Relaxed structures: Rh2Sn3Pb

Hydrostatic pressure was applied to Rh2Sn3Pb. The atoms and the lattice relaxed at each pressure.

Rh2Sn3Pb (Fmm2), relaxed in r2SCAN-L (VASP):
{"group": "Fmm2", "cell": {"a": 5.816, "b": 9.343, "c": 9.155}, "sites": [["Pb", "4a", 0, 0, 0.1567], ["Rh", "8b", 0.25, 0.25, 0.2555], ["Sn", "4a", 0, 0, 0.8279], ["Sn", "8c", 0, 0.1625, 0.5021]]}

Rh2Sn3Pb (Fmm2), relaxed in r2SCAN+SOC (our DFT code):
{"group": "Fmm2", "cell": {"a": 5.78, "b": 9.261, "c": 9.105}, "sites": [["Pb", "4a", 0, 0, 0.1569], ["Rh", "8b", 0.25, 0.25, 0.2555], ["Sn", "4a", 0, 0, 0.8284], ["Sn", "8c", 0, 0.1629, 0.5018]]}

Rh2Sn3Pb (Fmm2), relaxed in WC (SIESTA):
{"group": "Fmm2", "cell": {"a": 5.752, "b": 9.299, "c": 9.137}, "sites": [["Pb", "4a", 0, 0, 0.1573], ["Rh", "8b", 0.25, 0.25, 0.2548], ["Sn", "4a", 0, 0, 0.8293], ["Sn", "8c", 0, 0.163, 0.5019]]}

Rh2Sn3Pb (Fmm2), at 3 GPa, relaxed in r2SCAN (our DFT code):
{"group": "Fmm2", "cell": {"a": 5.726, "b": 9.201, "c": 9.032}, "sites": [["Pb", "4a", 0, 0, 0.1565], ["Rh", "8b", 0.25, 0.25, 0.2554], ["Sn", "4a", 0, 0, 0.8286], ["Sn", "8c", 0, 0.1623, 0.5021]]}

Rh2Sn3Pb (Fmm2), at 3 GPa, relaxed in PBEsol (our DFT code):
{"group": "Fmm2", "cell": {"a": 5.67, "b": 9.151, "c": 9.0}, "sites": [["Pb", "4a", 0, 0, 0.1568], ["Rh", "8b", 0.25, 0.25, 0.2548], ["Sn", "4a", 0, 0, 0.8302], ["Sn", "8c", 0, 0.1621, 0.5018]]}

Rh2Sn3Pb (Fmm2), at 3 GPa, relaxed in r2SCAN+SOC (our DFT code):
{"group": "Fmm2", "cell": {"a": 5.728, "b": 9.184, "c": 9.037}, "sites": [["Pb", "4a", 0, 0, 0.1565], ["Rh", "8b", 0.25, 0.25, 0.2552], ["Sn", "4a", 0, 0, 0.8293], ["Sn", "8c", 0, 0.1623, 0.5018]]}

Rh2Sn3Pb (Fmm2), at 3 GPa, relaxed in WC (SIESTA):
{"group": "Fmm2", "cell": {"a": 5.701, "b": 9.218, "c": 9.068}, "sites": [["Pb", "4a", 0, 0, 0.1568], ["Rh", "8b", 0.25, 0.25, 0.2547], ["Sn", "4a", 0, 0, 0.8299], ["Sn", "8c", 0, 0.1621, 0.5019]]}

Rh2Sn3Pb (Fmm2), at 6 GPa, relaxed in r2SCAN (our DFT code):
{"group": "Fmm2", "cell": {"a": 5.68, "b": 9.134, "c": 8.972}, "sites": [["Pb", "4a", 0, 0, 0.1562], ["Rh", "8b", 0.25, 0.25, 0.2552], ["Sn", "4a", 0, 0, 0.8294], ["Sn", "8c", 0, 0.1619, 0.502]]}

Rh2Sn3Pb (Fmm2), at 6 GPa, relaxed in PBEsol (our DFT code):
{"group": "Fmm2", "cell": {"a": 5.627, "b": 9.086, "c": 8.941}, "sites": [["Pb", "4a", 0, 0, 0.1565], ["Rh", "8b", 0.25, 0.25, 0.2546], ["Sn", "4a", 0, 0, 0.8308], ["Sn", "8c", 0, 0.1616, 0.5017]]}

Rh2Sn3Pb (Fmm2), at 6 GPa, relaxed in r2SCAN+SOC (our DFT code):
{"group": "Fmm2", "cell": {"a": 5.682, "b": 9.116, "c": 8.977}, "sites": [["Pb", "4a", 0, 0, 0.1562], ["Rh", "8b", 0.25, 0.25, 0.255], ["Sn", "4a", 0, 0, 0.8301], ["Sn", "8c", 0, 0.1618, 0.5018]]}

Rh2Sn3Pb (Fmm2), at 6 GPa, relaxed in WC (SIESTA):
{"group": "Fmm2", "cell": {"a": 5.656, "b": 9.152, "c": 9.005}, "sites": [["Pb", "4a", 0, 0, 0.1563], ["Rh", "8b", 0.25, 0.25, 0.2545], ["Sn", "4a", 0, 0, 0.8307], ["Sn", "8c", 0, 0.1617, 0.5019]]}

Rh2Sn3Pb (Fmm2), at 12 GPa, relaxed in r2SCAN (our DFT code):
{"group": "Fmm2", "cell": {"a": 5.602, "b": 9.018, "c": 8.869}, "sites": [["Pb", "4a", 0, 0, 0.1558], ["Rh", "8b", 0.25, 0.25, 0.2549], ["Sn", "4a", 0, 0, 0.8305], ["Sn", "8c", 0, 0.1611, 0.502]]}

Rh2Sn3Pb (Fmm2), at 12 GPa, relaxed in PBEsol (our DFT code):
{"group": "Fmm2", "cell": {"a": 5.554, "b": 8.974, "c": 8.84}, "sites": [["Pb", "4a", 0, 0, 0.156], ["Rh", "8b", 0.25, 0.25, 0.2544], ["Sn", "4a", 0, 0, 0.8318], ["Sn", "8c", 0, 0.1609, 0.5017]]}

Rh2Sn3Pb (Fmm2), at 12 GPa, relaxed in r2SCAN-L (VASP):
{"group": "Fmm2", "cell": {"a": 5.63, "b": 9.063, "c": 8.909}, "sites": [["Pb", "4a", 0, 0, 0.1553], ["Rh", "8b", 0.25, 0.25, 0.2551], ["Sn", "4a", 0, 0, 0.8305], ["Sn", "8c", 0, 0.1607, 0.5021]]}

Rh2Sn3Pb (Fmm2), at 12 GPa, relaxed in r2SCAN+SOC (our DFT code):
{"group": "Fmm2", "cell": {"a": 5.604, "b": 9.002, "c": 8.874}, "sites": [["Pb", "4a", 0, 0, 0.1557], ["Rh", "8b", 0.25, 0.25, 0.2548], ["Sn", "4a", 0, 0, 0.8312], ["Sn", "8c", 0, 0.161, 0.5018]]}

Rh2Sn3Pb (Fmm2), at 12 GPa, relaxed in HSE06 (our DFT code):
{"group": "Fmm2", "cell": {"a": 5.564, "b": 8.971, "c": 8.859}, "sites": [["Pb", "4a", 0, 0, 0.1559], ["Rh", "8b", 0.25, 0.25, 0.2546], ["Sn", "4a", 0, 0, 0.8315], ["Sn", "8c", 0, 0.1613, 0.5016]]}

Rh2Sn3Pb (Fmm2), at 12 GPa, relaxed in WC (SIESTA):
{"group": "Fmm2", "cell": {"a": 5.577, "b": 9.039, "c": 8.901}, "sites": [["Pb", "4a", 0, 0, 0.1557], ["Rh", "8b", 0.25, 0.25, 0.2545], ["Sn", "4a", 0, 0, 0.8317], ["Sn", "8c", 0, 0.1607, 0.5018]]}
